Relaxed structures: SnGeSi

A uniaxial stress strained SnGeSi along [0001]. Positive strain is tensile. The atoms and the rest of the lattice relaxed, so that the only stress is the imposed one.

SnGeSi (P3m1), relaxed in optB88-vdW (VASP):
{"group": "P3m1", "cell": {"a": 4.229, "c": 10.393}, "sites": [["Ge", "1b", "1/3", "2/3", 0.0121], ["Ge", "1b", "1/3", "2/3", 0.2534], ["Si", "1a", 0, 0, 0.6655], ["Si", "1c", "2/3", "1/3", 0.3236], ["Sn", "1a", 0, 0, 0.918], ["Sn", "1c", "2/3", "1/3", 0.5775]]}

SnGeSi (P3m1), -2.4% uniaxial strain along [0001], relaxed in r2SCAN (VASP):
{"group": "P3m1", "cell": {"a": 4.191, "c": 10.002}, "sites": [["Ge", "1b", "1/3", "2/3", 0.0111], ["Ge", "1b", "1/3", "2/3", 0.254], ["Si", "1a", 0, 0, 0.6643], ["Si", "1c", "2/3", "1/3", 0.3215], ["Sn", "1a", 0, 0, 0.9203], ["Sn", "1c", "2/3", "1/3", 0.5788]]}

SnGeSi (P3m1), -2.4% uniaxial strain along [0001], relaxed in PBE (GPAW):
{"group": "P3m1", "cell": {"a": 4.237, "c": 10.106}, "sites": [["Ge", "1b", "1/3", "2/3", 0.0106], ["Ge", "1b", "1/3", "2/3", 0.2545], ["Si", "1a", 0, 0, 0.6641], ["Si", "1c", "2/3", "1/3", 0.3221], ["Sn", "1a", 0, 0, 0.9197], ["Sn", "1c", "2/3", "1/3", 0.579]]}

SnGeSi (P3m1), -2.4% uniaxial strain along [0001], relaxed in optB88-vdW (VASP):
{"group": "P3m1", "cell": {"a": 4.25, "c": 10.145}, "sites": [["Ge", "1b", "1/3", "2/3", 0.0105], ["Ge", "1b", "1/3", "2/3", 0.2547], ["Si", "1a", 0, 0, 0.664], ["Si", "1c", "2/3", "1/3", 0.3222], ["Sn", "1a", 0, 0, 0.9195], ["Sn", "1c", "2/3", "1/3", 0.579]]}

SnGeSi (P3m1), -1.2% uniaxial strain along [0001], relaxed in r2SCAN (VASP):
{"group": "P3m1", "cell": {"a": 4.181, "c": 10.125}, "sites": [["Ge", "1b", "1/3", "2/3", 0.0119], ["Ge", "1b", "1/3", "2/3", 0.2532], ["Si", "1a", 0, 0, 0.6652], ["Si", "1c", "2/3", "1/3", 0.3222], ["Sn", "1a", 0, 0, 0.9196], ["Sn", "1c", "2/3", "1/3", 0.578]]}

SnGeSi (P3m1), -1.2% uniaxial strain along [0001], relaxed in PBE (GPAW):
{"group": "P3m1", "cell": {"a": 4.226, "c": 10.231}, "sites": [["Ge", "1b", "1/3", "2/3", 0.0114], ["Ge", "1b", "1/3", "2/3", 0.2537], ["Si", "1a", 0, 0, 0.6649], ["Si", "1c", "2/3", "1/3", 0.3228], ["Sn", "1a", 0, 0, 0.9189], ["Sn", "1c", "2/3", "1/3", 0.5782]]}

SnGeSi (P3m1), -1.2% uniaxial strain along [0001], relaxed in optB88-vdW (VASP):
{"group": "P3m1", "cell": {"a": 4.239, "c": 10.27}, "sites": [["Ge", "1b", "1/3", "2/3", 0.0114], ["Ge", "1b", "1/3", "2/3", 0.254], ["Si", "1a", 0, 0, 0.6648], ["Si", "1c", "2/3", "1/3", 0.3229], ["Sn", "1a", 0, 0, 0.9187], ["Sn", "1c", "2/3", "1/3", 0.5782]]}

SnGeSi (P3m1), +1.2% uniaxial strain along [0001], relaxed in r2SCAN (VASP):
{"group": "P3m1", "cell": {"a": 4.163, "c": 10.371}, "sites": [["Ge", "1b", "1/3", "2/3", 0.0131], ["Ge", "1b", "1/3", "2/3", 0.2518], ["Si", "1a", 0, 0, 0.6666], ["Si", "1c", "2/3", "1/3", 0.3234], ["Sn", "1a", 0, 0, 0.9184], ["Sn", "1c", "2/3", "1/3", 0.5768]]}

SnGeSi (P3m1), +1.2% uniaxial strain along [0001], relaxed in PBE (GPAW):
{"group": "P3m1", "cell": {"a": 4.208, "c": 10.479}, "sites": [["Ge", "1b", "1/3", "2/3", 0.0128], ["Ge", "1b", "1/3", "2/3", 0.2525], ["Si", "1a", 0, 0, 0.6662], ["Si", "1c", "2/3", "1/3", 0.324], ["Sn", "1a", 0, 0, 0.9176], ["Sn", "1c", "2/3", "1/3", 0.5769]]}

SnGeSi (P3m1), +1.2% uniaxial strain along [0001], relaxed in optB88-vdW (VASP):
{"group": "P3m1", "cell": {"a": 4.22, "c": 10.519}, "sites": [["Ge", "1b", "1/3", "2/3", 0.0128], ["Ge", "1b", "1/3", "2/3", 0.2528], ["Si", "1a", 0, 0, 0.6661], ["Si", "1c", "2/3", "1/3", 0.3241], ["Sn", "1a", 0, 0, 0.9173], ["Sn", "1c", "2/3", "1/3", 0.5769]]}

SnGeSi (P3m1), +2.4% uniaxial strain along [0001], relaxed in r2SCAN (VASP):
{"group": "P3m1", "cell": {"a": 4.154, "c": 10.494}, "sites": [["Ge", "1b", "1/3", "2/3", 0.0137], ["Ge", "1b", "1/3", "2/3", 0.2512], ["Si", "1a", 0, 0, 0.6671], ["Si", "1c", "2/3", "1/3", 0.3239], ["Sn", "1a", 0, 0, 0.9178], ["Sn", "1c", "2/3", "1/3", 0.5763]]}

SnGeSi (P3m1), +2.4% uniaxial strain along [0001], relaxed in PBE (GPAW):
{"group": "P3m1", "cell": {"a": 4.2, "c": 10.603}, "sites": [["Ge", "1b", "1/3", "2/3", 0.0135], ["Ge", "1b", "1/3", "2/3", 0.2521], ["Si", "1a", 0, 0, 0.6667], ["Si", "1c", "2/3", "1/3", 0.3245], ["Sn", "1a", 0, 0, 0.9169], ["Sn", "1c", "2/3", "1/3", 0.5764]]}

SnGeSi (P3m1), +2.4% uniaxial strain along [0001], relaxed in optB88-vdW (VASP):
{"group": "P3m1", "cell": {"a": 4.212, "c": 10.644}, "sites": [["Ge", "1b", "1/3", "2/3", 0.0134], ["Ge", "1b", "1/3", "2/3", 0.2524], ["Si", "1a", 0, 0, 0.6666], ["Si", "1c", "2/3", "1/3", 0.3246], ["Sn", "1a", 0, 0, 0.9166], ["Sn", "1c", "2/3", "1/3", 0.5763]]}

SnGeSi (P3m1), +2.4% uniaxial strain along [0001], other dimensions held, relaxed in r2SCAN (VASP):
{"group": "P3m1", "cell": {"a": 4.171, "c": 10.494}, "sites": [["Ge", "1b", "1/3", "2/3", 0.0134], ["Ge", "1b", "1/3", "2/3", 0.2513], ["Si", "1a", 0, 0, 0.6669], ["Si", "1c", "2/3", "1/3", 0.3238], ["Sn", "1a", 0, 0, 0.918], ["Sn", "1c", "2/3", "1/3", 0.5766]]}

SnGeSi (P3m1), +2.4% uniaxial strain along [0001], other dimensions held, relaxed in PBE (GPAW):
{"group": "P3m1", "cell": {"a": 4.217, "c": 10.603}, "sites": [["Ge", "1b", "1/3", "2/3", 0.0132], ["Ge", "1b", "1/3", "2/3", 0.2521], ["Si", "1a", 0, 0, 0.6665], ["Si", "1c", "2/3", "1/3", 0.3244], ["Sn", "1a", 0, 0, 0.9172], ["Sn", "1c", "2/3", "1/3", 0.5766]]}

SnGeSi (P3m1), +2.4% uniaxial strain along [0001], other dimensions held, relaxed in optB88-vdW (VASP):
{"group": "P3m1", "cell": {"a": 4.229, "c": 10.644}, "sites": [["Ge", "1b", "1/3", "2/3", 0.0131], ["Ge", "1b", "1/3", "2/3", 0.2524], ["Si", "1a", 0, 0, 0.6664], ["Si", "1c", "2/3", "1/3", 0.3246], ["Sn", "1a", 0, 0, 0.9169], ["Sn", "1c", "2/3", "1/3", 0.5766]]}
